Computed properties of NaH2P3O9 (P-1)

NaH2P3O9 was modelled from NaH2As3O9 (P-1) by replacing As by P.

The geometry is from r2SCAN (VASP, 520 eV cutoff) under symmetry constraints. Single-point runs followed with the hybrid HSE06@PBE (GPAW).

Computing times, on virtual CPUs of a shared server
Method | k-points | One run
r2SCAN (VASP) | 3×3×3 | not given
LAK (VASP) | 3×3×3 | not given
HSE06@PBE (GPAW) | 2×2×2 | 3.7 min on 8 CPUs
One run is the wall time to compute the 30-atom cell from scratch, at fixed geometry with those k-points, plus any analysis of its bands, orbitals and charges, which differs between methods.

The formation energy's elemental references include orthorhombic P.

Method | Band gap (eV) | Formation energy (eV/atom) | Volume per atom (Å³) | Harmonic-mean electron mass (m_e)
r2SCAN | 6.44 | −2.063 | 10.13 | 0.569
HSE06@PBE | 7.79 | n/a | n/a | n/a

In r2SCAN the gap is nearly direct; the valence edge is mainly O p; the conduction edge is mainly O s and P s. The machine-learned potential SevenNet-l3i5 disagrees on the volume per atom, giving 11.25 Å³. Local-orbital PBE+D3(BJ) in the program CP2K has no result, as its relaxation didn't settle in 14 steps.

At 0 K, the machine-learned potential SevenNet-l3i5 finds no imaginary vibration in a supercell of 60 atoms.

The crystal is triclinic, P-1 (No. 2), with a = 6.735 Å, b = 7.304 Å, c = 7.566 Å, α = 110.3°, β = 106.8°, γ = 105.8°. Its sites are H 2i (0.120, 0.352, 0.922), 2i (0.348, 0.184, 0.606); O 2i (0.380, 0.149, 0.060), 2i (0.277, 0.457, 0.047), 2i (0.109, 0.806, 0.240), 2i (0.202, 0.305, 0.283), 2i (0.090, 0.574, 0.674), 2i (0.601, 0.536, 0.347), 2i (0.371, 0.062, 0.622), 2i (0.017, 0.204, 0.476), 2i (0.305, 0.687, 0.495); Na 2i (0.320, 0.820, 0.044); P 2i (0.365, 0.348, 0.177), 2i (0.157, 0.444, 0.483), 2i (0.183, 0.833, 0.456).